Relaxed structures: PdNiSi

One point defect at a time was put into PdNiSi: Si-on-Ni antisite; Ni-on-Pd antisite. The perfect cell has 27 atoms. Its lattice was held, and the atoms relaxed.

PdNiSi (P31m), relaxed in LDA:
{"group": "P31m", "cell": {"a": 6.031, "c": 3.425}, "sites": [["Ni", "3c", 0, 0.2534, 0], ["Pd", "3c", 0, 0.5997, 0.5001], ["Si", "1a", 0, 0, 0.5], ["Si", "2b", "1/3", "2/3", 0.9999]]}

A neutral Si-on-Ni antisite in PdNiSi (P31m), 27-atom cell, relaxed in LDA:
27
Lattice="6.0313 0 3.4251 -3.0157 5.2233 3.4251 -3.0157 -5.2233 3.4251" pbc="T T T"
Si 0.077 0.134 1.601
Si -0.733 -1.269 3.39
Ni 1.472 -0.003 3.423
Ni -0.739 1.274 3.423
Si 2.973 1.735 3.433
Si 0.016 3.442 3.433
Si 3.012 -1.719 3.466
Si -2.995 1.749 3.466
Pd -1.746 -3.025 5.004
Pd 1.037 -2.127 5.058
Pd -2.361 -0.165 5.058
Pd 3.624 -0.014 5.167
Si 0.063 0.11 5.244
Pd 1.234 2.138 5.155
Pd -1.824 3.131 5.167
Ni 2.191 -3.894 6.799
Si 2.779 -1.761 6.777
Ni -4.468 -0.05 6.799
Si -2.914 1.526 6.777
Ni -0.751 -1.3 6.864
Ni 1.533 0.064 6.924
Ni -0.711 1.36 6.924
Ni 2.256 3.908 6.89
Pd 1.17 -2.133 8.592
Pd -2.433 -0.053 8.592
Si -0.009 -0.015 8.592
Pd 1.259 2.181 8.685

A neutral Ni-on-Pd antisite in PdNiSi (P31m), 27-atom cell, relaxed in LDA:
27
Lattice="6.0313 0 3.4251 -3.0157 5.2233 3.4251 -3.0157 -5.2233 3.4251" pbc="T T T"
Si 0.008 0.013 1.714
Ni 1.527 0.019 3.396
Ni -0.747 1.332 3.396
Si -0.031 -3.468 3.524
Si -2.988 -1.761 3.524
Ni -0.767 -1.329 3.497
Ni -1.842 -3.19 5.12
Si 0.026 0.044 5.142
Pd 1.22 2.113 5.117
Pd 1.27 -2.045 5.154
Pd 3.609 -0.013 5.152
Pd -2.406 0.077 5.154
Pd -1.816 3.119 5.152
Si -0.028 -3.491 6.743
Si -3.009 -1.77 6.743
Ni -0.777 -1.346 6.768
Ni 2.247 -3.905 6.858
Ni -4.505 -0.007 6.858
Ni 1.536 0.005 6.874
Ni -0.763 1.333 6.874
Si 3.009 1.75 6.855
Si 0.011 3.481 6.855
Ni 2.255 3.906 6.861
Pd 1.152 -2.12 8.534
Pd -2.412 -0.063 8.534
Si -0.005 -0.009 8.558
Pd 1.212 2.1 8.599
